Relaxed structures: As2Se3

In a sheet of As2Se3, every Se atom was replaced by S or Te. Each began in the structure of As2Se3, and the atoms and the in-plane lattice relaxed within its symmetry.

A sheet of As2S3, relaxed in PBEsol (GPAW):
10
Lattice="8.9991 0 0 0 3.556 0 0 0 18.354" pbc="T T F"
S 7.394 2.667 6.445
As 8.623 0.889 7.484
S 4.355 0.889 7.649
As 5.798 2.667 8.555
S 1.485 2.667 8.87
S 7.514 0.889 9.484
As 3.201 0.889 9.8
S 4.644 2.667 10.705
As 0.377 2.667 10.87
S 1.605 0.889 11.909

A sheet of As2Te3, relaxed in PBEsol (GPAW):
10
Lattice="9.9099 0 0 0 3.9738 0 0 0 19.1612" pbc="T T F"
Te 8.074 2.98 6.579
Te 4.829 0.993 7.788
As 9.484 0.993 7.812
As 6.415 2.98 8.933
Te 1.713 2.98 9.047
Te 8.197 0.993 10.115
As 3.495 0.993 10.228
As 0.426 2.98 11.349
Te 5.08 2.98 11.373
Te 1.836 0.993 12.582

A sheet of As2S3, held on the lattice of As2Se3, relaxed in PBEsol (GPAW):
10
Lattice="9.3965 0 0 0 3.7166 0 0 0 18.8568" pbc="T T F"
S 7.654 2.787 6.911
S 4.876 0.929 7.897
As 8.951 0.929 7.873
As 6.114 2.787 8.873
S 1.47 2.787 8.983
S 7.927 0.929 9.874
As 3.282 0.929 9.984
As 0.445 2.787 10.983
S 4.521 2.787 10.96
S 1.742 0.929 11.946
